Relaxed structures: ReSTe

One point defect at a time was put into ReSTe: S vacancy; Re vacancy; S-on-Re antisite. The perfect cell has 24 atoms. Its lattice was held, and the atoms relaxed.

A neutral Re vacancy in ReSTe (I-4m2), 24-atom cell, relaxed in PBE (VASP):
23
Lattice="-5.0911 0 5.0911 -5.0911 0 -5.0911 0 -10.1823 0" pbc="T T T"
Re -6.01 -0.997 -4.067
Re -3.992 -9.204 -3.992
Te -3.813 -6.393 -3.813
S -3.712 -1.329 -3.712
Te -1.383 -6.516 -1.383
Te -3.904 -8.804 -1.282
S -6.427 -6.351 -1.336
S -3.775 -3.734 -1.312
Te -6.379 -1.282 -1.288
S -1.227 -1.426 -1.227
Re -4.131 -6.035 -1.011
Re -6.082 -4.059 -0.991
Re -9.158 -0.997 -0.919
Re -6.102 -6.035 0.96
Re -4.105 -4.072 0.986
S -1.246 -8.972 1.126
Te -6.374 -8.804 1.187
S -3.804 -6.377 1.287
Te -1.306 -3.812 1.302
S -6.403 -3.734 1.316
Te -3.742 -1.283 1.349
S -3.965 -8.972 3.845
Te -3.79 -3.812 3.785

A neutral S-on-Re antisite in ReSTe (I-4m2), 24-atom cell, spin-polarized, relaxed in PBE (VASP):
24
Lattice="-5.0911 0 5.0911 -5.0911 0 -5.0911 0 -10.1823 0" pbc="T T T"
Re -4.002 -9.282 -4.002
Re -5.977 -1.088 -3.978
Te -3.796 -6.453 -3.796
Te -6.379 -3.837 -3.77
S -3.669 -1.401 -3.669
S -1.382 -8.771 -1.382
Te -3.99 -8.868 -1.289
S -6.421 -6.392 -1.33
Te -1.316 -6.217 -1.316
Te -8.861 -3.837 -1.288
S -3.768 -3.761 -1.293
Te -6.341 -1.313 -1.25
S -1.191 -1.149 -1.191
Re -4.117 -6.072 -0.998
Re -6.062 -4.109 -0.971
Re -9.069 -1.088 -0.885
Re -6.089 -6.072 0.974
Re -4.088 -4.111 1.003
S -1.227 -8.996 1.095
Te -6.38 -8.868 1.101
S -3.788 -6.417 1.303
S -6.384 -3.761 1.324
Te -3.711 -1.325 1.38
S -3.996 -8.996 3.864
